Cd4Sb2Te (I4/mmm)

Cd4Sb2Te was derived from Ca4Sb2S (I4/mmm) by replacing Ca by Cd, then replacing S by Te.

Structure relaxed by r2SCAN in our DFT code. Also run on that structure: the hybrid HSEsol+SOC (our DFT code). Relaxed separately: the hybrid HSE06 (our DFT code) and PBEsol (GPAW).

Computing times, on virtual CPUs of a shared AMD EPYC server
Method | k-points | One run
r2SCAN (our DFT code) | 8×8×8 | 91 s on 1 CPU
r2SCAN (VASP) | 8×8×8 | not given
PBEsol (GPAW) | 8×8×8 | not given
r2SCAN+D3(BJ)-ATM+SOC (our DFT code) | 8×8×8 | 2.1 min on 4 CPUs
HSEsol+SOC (our DFT code) | 7×7×7 | 3.2 min on 16 CPUs
HSE06 (our DFT code) | 7×7×7 | 52 s on 12 CPUs
One run is the wall time to compute the 7-atom cell from scratch, at fixed geometry with those k-points, plus any analysis of its bands, orbitals and charges, which differs between methods.

A machine-learned potential finds that this structure, once disturbed, distorts and gains at least 258 meV per atom. HSE06 tends to make a metal's bands too wide and its moments too large, so a GGA is often nearer to measurement. HSEsol+SOC tends to make a metal's bands too wide and its moments too large, so a GGA is often nearer to measurement. HSEsol is HSE06's screened hybrid on PBEsol in place of PBE. The density of states is a broadened average over interpolated bands, and can be 20% or more from the value at the Fermi level itself.

Property | r2SCAN | HSE06 | PBEsol | HSEsol+SOC
Formation energy (eV/atom) | 0.220 | 0.206 | 0.307 | n/a
Volume per atom (Å³) | 32.77 | 32.88 | 31.32 | n/a
Density of states at E_F (states/eV per atom) | 0.57 | 0.43 | 0.63 | 0.41

It has no band gap in r2SCAN. It has none in HSEsol+SOC or HSE06 either.

At 0 K, the machine-learned potential PET-OMAD-S finds it unstable, with imaginary vibration at the zone centre (down to 47i cm⁻¹). In r2SCAN it is unstable against its elements.

The crystal is tetragonal (I4/mmm). Its primitive cell in fractional coordinates:
a, b, c = 5.653, 5.653, 8.216 Å; α, β, γ = 110.12°, 69.88°, 90°
Te 0 0 0
Cd 0.5 0 0
Cd 0 0.5 0
Cd 0.198 0.802 0.6041
Cd 0.802 0.198 0.3959
Sb 0.3869 0.6131 0.2261
Sb 0.6131 0.3869 0.7739